Relaxed structures: Cd

Biaxial strain was applied to pure Cd in the (0001) plane. Positive strain is tensile. The atoms and the rest of the lattice relaxed, so that the only stress is the imposed one.

Cd (P63/mmc), relaxed in AM05 (SIESTA):
{"group": "P6_3/mmc", "cell": {"a": 2.985, "c": 5.378}, "sites": [["Cd", "2c", "1/3", "2/3", 0.25]]}

Cd (P63/mmc), -2% biaxial strain in the (0001) plane, relaxed in PBE (VASP) (doubtful):
{"group": "P6_3/mmc", "cell": {"a": 2.975, "c": 5.769}, "sites": [["Cd", "2c", "1/3", "2/3", 0.25]]}

Cd (P63/mmc), -2% biaxial strain in the (0001) plane, relaxed in AM05 (SIESTA):
{"group": "P6_3/mmc", "cell": {"a": 2.927, "c": 5.444}, "sites": [["Cd", "2c", "1/3", "2/3", 0.25]]}

Cd (P63/mmc), -1% biaxial strain in the (0001) plane, relaxed in PBE (VASP):
{"group": "P6_3/mmc", "cell": {"a": 3.005, "c": 5.721}, "sites": [["Cd", "2c", "1/3", "2/3", 0.25]]}

Cd (P63/mmc), -1% biaxial strain in the (0001) plane, relaxed in AM05 (SIESTA):
{"group": "P6_3/mmc", "cell": {"a": 2.957, "c": 5.398}, "sites": [["Cd", "2c", "1/3", "2/3", 0.25]]}

Cd (P63/mmc), +1% biaxial strain in the (0001) plane, relaxed in PBE (VASP) (doubtful):
{"group": "P6_3/mmc", "cell": {"a": 3.066, "c": 5.625}, "sites": [["Cd", "2c", "1/3", "2/3", 0.25]]}

Cd (P63/mmc), +1% biaxial strain in the (0001) plane, relaxed in AM05 (SIESTA):
{"group": "P6_3/mmc", "cell": {"a": 3.017, "c": 5.341}, "sites": [["Cd", "2c", "1/3", "2/3", 0.25]]}

Cd (P63/mmc), +2% biaxial strain in the (0001) plane, relaxed in PBE (VASP):
{"group": "P6_3/mmc", "cell": {"a": 3.096, "c": 5.56}, "sites": [["Cd", "2c", "1/3", "2/3", 0.25]]}

Cd (P63/mmc), +2% biaxial strain in the (0001) plane, relaxed in LDA (Quantum ESPRESSO):
{"group": "P6_3/mmc", "cell": {"a": 2.974, "c": 5.286}, "sites": [["Cd", "2c", "1/3", "2/3", 0.25]]}

Cd (P63/mmc), +2% biaxial strain in the (0001) plane, relaxed in r2SCAN (VASP):
{"group": "P6_3/mmc", "cell": {"a": 3.048, "c": 5.506}, "sites": [["Cd", "2c", "1/3", "2/3", 0.25]]}

Cd (P63/mmc), +2% biaxial strain in the (0001) plane, relaxed in AM05 (SIESTA):
{"group": "P6_3/mmc", "cell": {"a": 3.047, "c": 5.299}, "sites": [["Cd", "2c", "1/3", "2/3", 0.25]]}

Cd (P63/mmc), +2% biaxial strain in the (0001) plane, other dimensions held, relaxed in PBE (VASP):
{"group": "P6_3/mmc", "cell": {"a": 3.096, "c": 5.693}, "sites": [["Cd", "2c", "1/3", "2/3", 0.25]]}

Cd (P63/mmc), +2% biaxial strain in the (0001) plane, other dimensions held, relaxed in AM05 (SIESTA):
{"group": "P6_3/mmc", "cell": {"a": 3.047, "c": 5.37}, "sites": [["Cd", "2c", "1/3", "2/3", 0.25]]}
